Relaxed structures: Co9AgCu2

The Cu and Ag atoms of Co9AgCu2 were arranged in different patterns on the sites that they share. All patterns used one cell of 24 atoms with 6 of these sites, and the atoms and the lattice relaxed.

Co9AgCu2 (P-1), spin-polarized, relaxed in PBEsol:
{"group": "P-1", "cell": {"a": 3.527, "b": 4.34, "c": 9.715, "alpha": 81.7, "beta": 79.57, "gamma": 66.05}, "sites": [["Ag", "1a", 0, 0, 0], ["Co", "1g", 0, 0.5, 0.5], ["Co", "2i", 0.0037, 0.251, 0.7415], ["Co", "2i", 0.3216, 0.1795, 0.1774], ["Co", "2i", 0.331, 0.9202, 0.4177], ["Co", "2i", 0.3369, 0.4215, 0.9047], ["Cu", "2i", 0.337, 0.6649, 0.661]]}

Co9AgCu2 (P-1), P-1 order with 50% unlike pairs, spin-polarized, relaxed in PBEsol:
{"group": "P-1", "cell": {"a": 4.34, "b": 6.642, "c": 9.67, "alpha": 101.19, "beta": 90.25, "gamma": 102.59}, "sites": [["Ag", "2i", 0.3318, 0.5012, 0.8331], ["Co", "2i", 0.0432, 0.1248, 0.4187], ["Co", "2i", 0.0985, 0.7544, 0.3375], ["Co", "2i", 0.1256, 0.367, 0.2574], ["Co", "2i", 0.2147, 0.6411, 0.087], ["Co", "2i", 0.2276, 0.2408, 0.0027], ["Co", "2i", 0.2933, 0.8872, 0.9187], ["Co", "2i", 0.3723, 0.1167, 0.747], ["Co", "2i", 0.4146, 0.7568, 0.6621], ["Co", "2i", 0.4598, 0.3718, 0.5763], ["Cu", "1f", 0.5, 0, 0.5], ["Cu", "1g", 0, 0.5, 0.5], ["Cu", "2i", 0.169, 0.0024, 0.1709]]}
